Relaxed structures: LuFe2

In LuFe2, the spins of the Fe atoms were started parallel, alternating in sign from one plane of Fe to the next, or absent. The atoms, the lattice and the sizes of the moments relaxed in each state.

LuFe2 (Fd-3m), spins ferromagnetic, relaxed in PBE (VASP):
{"group": "Fd-3m", "origin": 2, "cell": {"a": 7.147}, "sites": [["Fe", "16c", 0, 0, 0], ["Lu", "8b", 0.125, 0.125, 0.625]]}

LuFe2 (Fd-3m), spins ferromagnetic, relaxed in PBEsol (CP2K):
{"group": "Fd-3m", "origin": 2, "cell": {"a": 7.033}, "sites": [["Fe", "16c", 0, 0, 0], ["Lu", "8b", 0.125, 0.125, 0.625]]}

LuFe2 (started in Fd-3m), spins alternating (001) planes, relaxed in PBE (VASP):
{"group": "I4_1/amd", "origin": 2, "cell": {"a": 4.99, "c": 7.184}, "sites": [["Fe", "8d", 0, 0, 0.5], ["Lu", "4a", 0, 0.25, 0.875]]}

LuFe2 (started in Fd-3m), spins alternating (001) planes, relaxed in PBEsol (CP2K):
{"group": "Imma", "cell": {"a": 4.916, "b": 4.919, "c": 7.071}, "sites": [["Fe", "4b", 0, 0, 0.5], ["Fe", "4c", 0.25, 0.25, 0.25], ["Lu", "4e", 0, 0.25, 0.875]]}

LuFe2 (Fd-3m), no spin, relaxed in PBE (VASP):
{"group": "Fd-3m", "origin": 2, "cell": {"a": 7.035}, "sites": [["Fe", "16c", 0, 0, 0], ["Lu", "8b", 0.125, 0.125, 0.625]]}

LuFe2 (Fd-3m), no spin, relaxed in PBEsol (CP2K):
{"group": "Fd-3m", "origin": 2, "cell": {"a": 6.932}, "sites": [["Fe", "16c", 0, 0, 0], ["Lu", "8b", 0.125, 0.125, 0.625]]}
